Relaxed structures: YHfZr2

In YHfZr2, every Hf atom was replaced by Ti or V. Each began in the structure of YHfZr2, and the atoms and the lattice relaxed within its symmetry.

YVZr2 (P3m1), held on the lattice of YHfZr2, spin-polarized, relaxed in PBE:
{"group": "P3m1", "cell": {"a": 3.306, "c": 31.626}, "sites": [["V", "1b", "1/3", "2/3", 0.4244], ["V", "1b", "1/3", "2/3", 0.7581], ["V", "1b", "1/3", "2/3", 0.9012], ["Y", "1b", "1/3", "2/3", 0.0701], ["Y", "1b", "1/3", "2/3", 0.2546], ["Y", "1b", "1/3", "2/3", 0.5916], ["Zr", "1a", 0, 0, 0.1622], ["Zr", "1a", 0, 0, 0.3556], ["Zr", "1a", 0, 0, 0.4935], ["Zr", "1a", 0, 0, 0.6902], ["Zr", "1a", 0, 0, 0.8296], ["Zr", "1a", 0, 0, 0.9688]]}
